Relaxed structures: Sr2MgCu3As4

One point defect at a time was put into Sr2MgCu3As4: Mg vacancy; Cu vacancy (5-fold site); As vacancy (site 1 of 3). The perfect cell has 40 atoms. Its lattice was held, and the atoms relaxed.

A neutral Mg vacancy in Sr2MgCu3As4 (P-4m2), 40-atom cell, relaxed in r2SCAN:
{"group": "I-4m2", "cell": {"a": 8.692, "c": 20.819}, "sites": [["As", "2c", 0, 0.5, 0.25], ["As", "2d", 0, 0.5, 0.75], ["As", "4e", 0, 0, 0.2491], ["As", "8h", 0.2483, 0.2517, 0.25], ["As", "8i", 0, 0.2486, 0.9307], ["As", "8i", 0, 0.25, 0.4287], ["Cu", "8g", 0.2469, 0.2469, 0], ["Cu", "8i", 0, 0.2516, 0.8115], ["Cu", "8i", 0, 0.2521, 0.3106], ["Mg", "2b", 0, 0, 0.5], ["Mg", "4f", 0, 0.5, 0.5019], ["Sr", "8i", 0, 0.2393, 0.123], ["Sr", "8i", 0, 0.2528, 0.6303]]}

A neutral Mg vacancy in Sr2MgCu3As4 (P-4m2), 40-atom cell, relaxed in PBEsol:
{"group": "I-4m2", "cell": {"a": 8.601, "c": 20.691}, "sites": [["As", "2c", 0, 0.5, 0.25], ["As", "2d", 0, 0.5, 0.75], ["As", "4e", 0, 0, 0.2489], ["As", "8h", 0.2492, 0.2508, 0.25], ["As", "8i", 0, 0.2443, 0.9314], ["As", "8i", 0, 0.2502, 0.4282], ["Cu", "8g", 0.2479, 0.2479, 0], ["Cu", "8i", 0, 0.2513, 0.311], ["Cu", "8i", 0, 0.2515, 0.8128], ["Mg", "2b", 0, 0, 0.5], ["Mg", "4f", 0, 0.5, 0.5022], ["Sr", "8i", 0, 0.2413, 0.1235], ["Sr", "8i", 0, 0.2528, 0.63]]}

A neutral Cu vacancy (5-fold site) in Sr2MgCu3As4 (P-4m2), 40-atom cell, relaxed in r2SCAN:
39
Lattice="0 8.6922 0 -8.6922 0 0 4.3461 4.3461 10.4097" pbc="T T T"
Mg -4.346 4.352 0.022
Cu -6.47 6.519 0.037
Cu -2.222 6.519 0.037
Mg -4.346 8.687 0.022
As -6.532 4.333 1.501
As -2.161 4.333 1.501
As -6.532 8.705 1.501
As -2.161 8.705 1.501
Sr -4.346 2.173 2.746
Sr 0 2.173 2.702
Sr -4.346 6.519 2.721
Sr 0 6.519 2.736
Cu -6.53 4.337 3.962
Cu -2.162 4.337 3.962
Cu -6.53 8.701 3.962
Cu -2.162 8.701 3.962
As -4.346 4.327 5.197
As 0 4.301 5.213
As -2.152 6.519 5.2
As 2.152 6.519 5.2
As -4.346 8.712 5.197
As 0 8.738 5.213
As -2.127 10.865 5.212
As 2.127 10.865 5.212
Cu -4.346 6.519 6.425
Cu 0 6.519 6.43
Cu -4.346 10.865 6.422
Sr -2.124 4.291 7.666
Sr 2.124 4.291 7.666
Sr -2.124 8.747 7.666
Sr 2.124 8.747 7.666
As -4.346 6.519 8.895
As 0 6.519 8.919
As -4.346 10.865 8.911
As 0 10.865 8.986
Mg -4.346 4.343 10.391
Cu -2.174 6.519 10.392
Cu 2.174 6.519 10.392
Mg -4.346 8.695 10.391

A neutral Cu vacancy (5-fold site) in Sr2MgCu3As4 (P-4m2), 40-atom cell, relaxed in PBEsol:
39
Lattice="0 8.6011 0 -8.6011 0 0 4.3005 4.3005 10.3455" pbc="T T T"
Mg -4.301 4.316 0.013
Cu -6.406 6.451 0.025
Cu -2.195 6.451 0.025
Mg -4.301 8.585 0.013
As -6.461 4.29 1.501
As -2.14 4.29 1.501
As -6.461 8.612 1.501
As -2.14 8.612 1.501
Sr -4.301 2.15 2.728
Sr 0 2.15 2.673
Sr -4.301 6.451 2.704
Sr 0 6.451 2.724
Cu -6.46 4.293 3.925
Cu -2.141 4.293 3.925
Cu -6.46 8.609 3.925
Cu -2.141 8.609 3.925
As 0 4.229 5.194
As -4.301 4.279 5.166
As -2.127 6.451 5.168
As 2.127 6.451 5.168
As -4.301 8.623 5.166
As 0 8.672 5.194
As -2.08 10.751 5.192
As 2.08 10.751 5.192
Cu -4.301 6.451 6.392
Cu 0 6.451 6.409
Cu -4.301 10.751 6.401
Sr -2.112 4.258 7.627
Sr 2.112 4.258 7.627
Sr -2.112 8.644 7.627
Sr 2.112 8.644 7.627
As -4.301 6.451 8.828
As -4.301 10.751 8.846
As 0 6.451 8.856
As 0 10.751 8.875
Mg -4.301 4.297 10.33
Cu -2.149 6.451 10.333
Cu 2.149 6.451 10.333
Mg -4.301 8.605 10.33

A neutral As vacancy (site 1 of 3) in Sr2MgCu3As4 (P-4m2), 40-atom cell, relaxed in r2SCAN:
{"group": "I-4m2", "cell": {"a": 8.692, "c": 20.819}, "sites": [["As", "2d", 0, 0.5, 0.75], ["As", "4e", 0, 0, 0.2497], ["As", "8h", 0.2369, 0.2631, 0.25], ["As", "8i", 0, 0.2492, 0.5732], ["As", "8i", 0, 0.2516, 0.0713], ["Cu", "2a", 0, 0, 0], ["Cu", "2b", 0, 0, 0.5], ["Cu", "4f", 0, 0.5, 0.501], ["Cu", "8i", 0, 0.2396, 0.1878], ["Cu", "8i", 0, 0.2476, 0.6944], ["Mg", "8g", 0.2486, 0.2486, 0.5], ["Sr", "8i", 0, 0.2493, 0.3676], ["Sr", "8i", 0, 0.2542, 0.8666]]}

A neutral As vacancy (site 1 of 3) in Sr2MgCu3As4 (P-4m2), 40-atom cell, relaxed in PBEsol:
{"group": "I-4m2", "cell": {"a": 8.601, "c": 20.691}, "sites": [["As", "2d", 0, 0.5, 0.75], ["As", "4e", 0, 0, 0.25], ["As", "8h", 0.2387, 0.2613, 0.25], ["As", "8i", 0, 0.2491, 0.5738], ["As", "8i", 0, 0.2518, 0.0719], ["Cu", "2a", 0, 0, 0], ["Cu", "2b", 0, 0, 0.5], ["Cu", "4f", 0, 0.5, 0.501], ["Cu", "8i", 0, 0.2409, 0.1879], ["Cu", "8i", 0, 0.248, 0.693], ["Mg", "8g", 0.2485, 0.2485, 0.5], ["Sr", "8i", 0, 0.2498, 0.3677], ["Sr", "8i", 0, 0.2535, 0.867]]}
